Tetragonal Sr2TiPd3As4 from first principles

The starting structure is a calculated one from the Alexandria database (agm004514091).

Our DFT code relaxed the cell in r2SCAN, with our DFT code's soft PAW datasets, plane waves to 500 eV, Gaussian smearing of 0.1 eV. A copy was also relaxed with PBEsol (our DFT code), the machine-learned potential PET-OMat-S and the hybrid HSE06 (our DFT code).

Computing times, on virtual CPUs of a shared AMD EPYC server
Method | k-points | One run
r2SCAN (our DFT code) | 8×8×3 | 2.1 min on 1 CPU
r2SCAN (VASP) | 8×8×3 | not given
PBEsol (our DFT code) | 8×8×3 | 76 s on 1 CPU
r2SCAN (our DFT code, second run) | 8×8×3 | 73 s on 1 CPU
TM (VASP) | 8×8×3 | not given
HSE06 (our DFT code) | 8×8×3 | 90 s on 12 CPUs
HSE12s (our DFT code) | 8×8×3 | 2.1 min on 8 CPUs
PET-OMat-S | n/a | under 1 s on 1 CPU
One run is the wall time to compute the 10-atom cell from scratch, at fixed geometry with those k-points, plus any analysis of its bands, orbitals and charges, which differs between methods.

HSE06 tends to make a metal's bands too wide and its moments too large, so a GGA is often nearer to measurement. The density of states is a broadened average over interpolated bands, and can be 20% or more from the value at the Fermi level itself.

The crystal is tetragonal (P-4m2). Its primitive cell in extended XYZ format, in Å:
10
Lattice="4.3607 0 0 0 4.3607 0 0 0 10.6377" pbc="T T T"
Ti 0 0 0
As 2.18 2.18 5.319
As 0 0 5.319
As 0 2.18 9.235
As 2.18 0 1.403
Sr 0 2.18 2.822
Sr 2.18 0 7.816
Pd 2.18 2.18 0
Pd 0 2.18 6.634
Pd 2.18 0 4.003

Property | r2SCAN | PBEsol | PET-OMat-S | HSE06
Formation energy (eV/atom) | −0.927 | −0.870 | −0.832 | −0.972
Bulk modulus (GPa) | n/a | 97 | 79 | n/a
Density of states within 0.4 eV of E_F (states/eV per atom) | 0.44 | 0.47 | n/a | 0.32
Shear modulus (GPa) | n/a | 32 | 25 | n/a

At 0 K, PBEsol finds no imaginary vibration at the zone centre, though HSE06 finds it unstable, with imaginary vibration at the zone centre (down to 31i cm⁻¹).